Relaxed structures: TaMoS2Te2

One point defect at a time was put into TaMoS2Te2: S vacancy; Te-on-Ta antisite; O interstitial. The perfect cell has 24 atoms. Its lattice was held, and the atoms relaxed.

TaMoS2Te2 (P-6m2), relaxed in PBE+D3(BJ) (VASP):
{"group": "P-6m2", "cell": {"a": 3.369, "c": 12.875}, "sites": [["Mo", "1d", "1/3", "2/3", 0.5], ["S", "2h", "1/3", "2/3", 0.1199], ["Ta", "1e", "2/3", "1/3", 0], ["Te", "2i", "2/3", "1/3", 0.3536]]}

A neutral S vacancy in TaMoS2Te2 (P-6m2), 24-atom cell, relaxed in PBE+D3(BJ) (VASP):
{"group": "P3m1", "cell": {"a": 6.738, "c": 12.875}, "sites": [["Mo", "1a", 0, 0, 0.4995], ["Mo", "3d", 0.0007, 0.5004, 0.4997], ["S", "1a", 0, 0, 0.9158], ["S", "3d", 0.5001, 0.0003, 0.8732], ["S", "3d", 0.503, 0.0061, 0.1205], ["Ta", "1c", "2/3", "1/3", 0.9961], ["Ta", "3d", 0.1842, 0.3683, 0.9971], ["Te", "1c", "2/3", "1/3", 0.3547], ["Te", "1c", "2/3", "1/3", 0.6446], ["Te", "3d", 0.1661, 0.3323, 0.6453], ["Te", "3d", 0.1664, 0.3328, 0.354]]}

A neutral Te-on-Ta antisite in TaMoS2Te2 (P-6m2), 24-atom cell, relaxed in PBE+D3(BJ) (VASP):
{"group": "Amm2", "cell": {"a": 12.875, "b": 6.738, "c": 11.67}, "sites": [["Mo", "2b", 0.5, 0, 0.1691], ["Mo", "2b", 0.5, 0, 0.6696], ["Mo", "4e", 0.5, 0.2494, 0.9189], ["S", "4c", 0.1179, 0, 0.1692], ["S", "4c", 0.1254, 0, 0.658], ["S", "8f", 0.1255, 0.2328, 0.4249], ["Ta", "2a", 0, 0, 0.3412], ["Ta", "4d", 0, 0.2422, 0.5833], ["Te", "2a", 0, 0, 0.836], ["Te", "4c", 0.3536, 0, 0.8358], ["Te", "4c", 0.3544, 0, 0.3356], ["Te", "8f", 0.3544, 0.2497, 0.0859]]}

A neutral O interstitial in TaMoS2Te2 (P-6m2), 24-atom cell, relaxed in PBE+D3(BJ) (VASP):
25
Lattice="6.7375 0 0 -3.3688 5.8348 0 0 0 12.8753" pbc="T T T"
Ta 1.611 1.019 0.064
Ta 4.973 1.151 0.082
Ta 3.48 3.886 0.131
S 1.701 4.941 1.492
S -0.017 2.054 1.593
S -1.61 4.954 1.613
S 3.293 1.976 1.658
Te 1.696 1.002 4.573
Te 5.073 0.988 4.569
Te 0.025 3.911 4.566
Te 3.393 3.914 4.574
Mo 3.39 1.958 6.444
Mo -1.652 4.894 6.442
Mo 1.703 4.879 6.449
Mo 0.011 1.968 6.452
Te 1.703 0.997 8.328
Te 5.067 0.985 8.331
Te 0.015 3.914 8.326
Te 3.408 3.91 8.301
S 1.9 4.203 11.242
S -0.103 1.915 11.359
S 3.269 2.033 11.374
S -1.735 4.906 11.373
O 1.042 5.573 11.558
Ta -0.028 3.915 12.842
